Relaxed structures: Zr3NbN4

Shear strain was applied to Zr3NbN4 between [001] and [010]. The strain is the decrease of the right angle between them, in hundredths of a radian. Indices refer to the conventional cell of the ordered crystal (Cmmm). On the cubic axes of the simpler crystal in which Zr and Nb aren't told apart, [001] is of the type <110> and [010] is of the type <100>. Only the atoms relaxed in the strained cells.

Zr3NbN4 (Cmmm), +1.12% shear strain between [001] and [010], relaxed in PBEsol:
{"group": "C2/m", "cell": {"a": 9.012, "b": 6.381, "c": 3.184, "beta": 90.64}, "sites": [["N", "4g", 0, 0.2525, 0], ["N", "4i", 0.2492, 0.5, 0.4999], ["Nb", "2d", 0, 0.5, 0.5], ["Zr", "2c", 0, 0, 0.5], ["Zr", "4e", 0.25, 0.25, 0]]}

Zr3NbN4 (Cmmm), +2.25% shear strain between [001] and [010], relaxed in PBEsol:
{"group": "C2/m", "cell": {"a": 9.012, "b": 6.381, "c": 3.184, "beta": 91.29}, "sites": [["N", "4g", 0, 0.2525, 0], ["N", "4i", 0.2492, 0.5, 0.4998], ["Nb", "2d", 0, 0.5, 0.5], ["Zr", "2c", 0, 0, 0.5], ["Zr", "4e", 0.25, 0.25, 0]]}

Zr3NbN4 (Cmmm), +3.38% shear strain between [001] and [010], relaxed in PBEsol:
{"group": "C2/m", "cell": {"a": 9.013, "b": 6.381, "c": 3.185, "beta": 91.94}, "sites": [["N", "4g", 0, 0.2525, 0], ["N", "4i", 0.2493, 0.5, 0.4997], ["Nb", "2d", 0, 0.5, 0.5], ["Zr", "2c", 0, 0, 0.5], ["Zr", "4e", 0.25, 0.25, 0]]}
